Relaxed structures: GeSi3

Biaxial strain was applied to GeSi3 in the (0001) plane. Positive strain is tensile. The atoms and the rest of the lattice relaxed, so that the only stress is the imposed one.

GeSi3 (P-6m2), relaxed in LDA (VASP):
{"group": "P-6m2", "cell": {"a": 3.843, "c": 12.697}, "sites": [["Ge", "2g", 0, 0, 0.3427], ["Si", "2g", 0, 0, 0.154], ["Si", "2h", "1/3", "2/3", 0.093], ["Si", "2h", "1/3", "2/3", 0.4075]]}

GeSi3 (P-6m2), relaxed in r2SCAN-L (VASP):
{"group": "P-6m2", "cell": {"a": 3.864, "c": 12.769}, "sites": [["Ge", "2g", 0, 0, 0.3421], ["Si", "2g", 0, 0, 0.1531], ["Si", "2h", "1/3", "2/3", 0.0926], ["Si", "2h", "1/3", "2/3", 0.4078]]}

GeSi3 (P-6m2), -1% biaxial strain in the (0001) plane, relaxed in r2SCAN (VASP):
{"group": "P-6m2", "cell": {"a": 3.827, "c": 12.819}, "sites": [["Ge", "2g", 0, 0, 0.3421], ["Si", "2g", 0, 0, 0.1542], ["Si", "2h", "1/3", "2/3", 0.0924], ["Si", "2h", "1/3", "2/3", 0.4081]]}

GeSi3 (P-6m2), -1% biaxial strain in the (0001) plane, relaxed in PBEsol (Quantum ESPRESSO):
{"group": "P-6m2", "cell": {"a": 3.823, "c": 12.799}, "sites": [["Ge", "2g", 0, 0, 0.3421], ["Si", "2g", 0, 0, 0.1542], ["Si", "2h", "1/3", "2/3", 0.0924], ["Si", "2h", "1/3", "2/3", 0.4081]]}

GeSi3 (P-6m2), -1% biaxial strain in the (0001) plane, relaxed in LDA (VASP):
{"group": "P-6m2", "cell": {"a": 3.805, "c": 12.741}, "sites": [["Ge", "2g", 0, 0, 0.3422], ["Si", "2g", 0, 0, 0.1545], ["Si", "2h", "1/3", "2/3", 0.0925], ["Si", "2h", "1/3", "2/3", 0.408]]}

GeSi3 (P-6m2), -1% biaxial strain in the (0001) plane, relaxed in r2SCAN-L (VASP):
{"group": "P-6m2", "cell": {"a": 3.826, "c": 12.807}, "sites": [["Ge", "2g", 0, 0, 0.3418], ["Si", "2g", 0, 0, 0.1536], ["Si", "2h", "1/3", "2/3", 0.0923], ["Si", "2h", "1/3", "2/3", 0.4082]]}

GeSi3 (P-6m2), -2% biaxial strain in the (0001) plane, relaxed in r2SCAN (VASP):
{"group": "P-6m2", "cell": {"a": 3.789, "c": 12.861}, "sites": [["Ge", "2g", 0, 0, 0.3416], ["Si", "2g", 0, 0, 0.1547], ["Si", "2h", "1/3", "2/3", 0.092], ["Si", "2h", "1/3", "2/3", 0.4085]]}

GeSi3 (P-6m2), -2% biaxial strain in the (0001) plane, relaxed in PBEsol (Quantum ESPRESSO):
{"group": "P-6m2", "cell": {"a": 3.785, "c": 12.847}, "sites": [["Ge", "2g", 0, 0, 0.3415], ["Si", "2g", 0, 0, 0.1547], ["Si", "2h", "1/3", "2/3", 0.092], ["Si", "2h", "1/3", "2/3", 0.4085]]}

GeSi3 (P-6m2), -2% biaxial strain in the (0001) plane, relaxed in LDA (VASP):
{"group": "P-6m2", "cell": {"a": 3.766, "c": 12.788}, "sites": [["Ge", "2g", 0, 0, 0.3416], ["Si", "2g", 0, 0, 0.155], ["Si", "2h", "1/3", "2/3", 0.092], ["Si", "2h", "1/3", "2/3", 0.4084]]}

GeSi3 (P-6m2), -2% biaxial strain in the (0001) plane, relaxed in r2SCAN-L (VASP):
{"group": "P-6m2", "cell": {"a": 3.787, "c": 12.85}, "sites": [["Ge", "2g", 0, 0, 0.3414], ["Si", "2g", 0, 0, 0.1541], ["Si", "2h", "1/3", "2/3", 0.0919], ["Si", "2h", "1/3", "2/3", 0.4087]]}

GeSi3 (P-6m2), -3% biaxial strain in the (0001) plane, relaxed in r2SCAN (VASP):
{"group": "P-6m2", "cell": {"a": 3.75, "c": 12.904}, "sites": [["Ge", "2g", 0, 0, 0.3411], ["Si", "2g", 0, 0, 0.1552], ["Si", "2h", "1/3", "2/3", 0.0916], ["Si", "2h", "1/3", "2/3", 0.409]]}

GeSi3 (P-6m2), -3% biaxial strain in the (0001) plane, relaxed in PBEsol (Quantum ESPRESSO):
{"group": "P-6m2", "cell": {"a": 3.746, "c": 12.899}, "sites": [["Ge", "2g", 0, 0, 0.341], ["Si", "2g", 0, 0, 0.1553], ["Si", "2h", "1/3", "2/3", 0.0914], ["Si", "2h", "1/3", "2/3", 0.409]]}

GeSi3 (P-6m2), -3% biaxial strain in the (0001) plane, relaxed in LDA (VASP):
{"group": "P-6m2", "cell": {"a": 3.728, "c": 12.839}, "sites": [["Ge", "2g", 0, 0, 0.341], ["Si", "2g", 0, 0, 0.1556], ["Si", "2h", "1/3", "2/3", 0.0915], ["Si", "2h", "1/3", "2/3", 0.4089]]}

GeSi3 (P-6m2), -3% biaxial strain in the (0001) plane, relaxed in r2SCAN-L (VASP):
{"group": "P-6m2", "cell": {"a": 3.748, "c": 12.894}, "sites": [["Ge", "2g", 0, 0, 0.3405], ["Si", "2g", 0, 0, 0.1544], ["Si", "2h", "1/3", "2/3", 0.0913], ["Si", "2h", "1/3", "2/3", 0.4091]]}

GeSi3 (P-6m2), -3% biaxial strain in the (0001) plane, other dimensions held, relaxed in r2SCAN (VASP):
{"group": "P-6m2", "cell": {"a": 3.75, "c": 12.781}, "sites": [["Ge", "2g", 0, 0, 0.3414], ["Si", "2g", 0, 0, 0.1549], ["Si", "2h", "1/3", "2/3", 0.0918], ["Si", "2h", "1/3", "2/3", 0.4087]]}

GeSi3 (P-6m2), -3% biaxial strain in the (0001) plane, other dimensions held, relaxed in PBEsol (Quantum ESPRESSO):
{"group": "P-6m2", "cell": {"a": 3.746, "c": 12.754}, "sites": [["Ge", "2g", 0, 0, 0.3412], ["Si", "2g", 0, 0, 0.1549], ["Si", "2h", "1/3", "2/3", 0.0918], ["Si", "2h", "1/3", "2/3", 0.4087]]}

GeSi3 (P-6m2), -3% biaxial strain in the (0001) plane, other dimensions held, relaxed in LDA (VASP):
{"group": "P-6m2", "cell": {"a": 3.728, "c": 12.698}, "sites": [["Ge", "2g", 0, 0, 0.3413], ["Si", "2g", 0, 0, 0.1552], ["Si", "2h", "1/3", "2/3", 0.0918], ["Si", "2h", "1/3", "2/3", 0.4086]]}

GeSi3 (P-6m2), -3% biaxial strain in the (0001) plane, other dimensions held, relaxed in r2SCAN-L (VASP):
{"group": "P-6m2", "cell": {"a": 3.748, "c": 12.769}, "sites": [["Ge", "2g", 0, 0, 0.3413], ["Si", "2g", 0, 0, 0.1545], ["Si", "2h", "1/3", "2/3", 0.0917], ["Si", "2h", "1/3", "2/3", 0.4089]]}
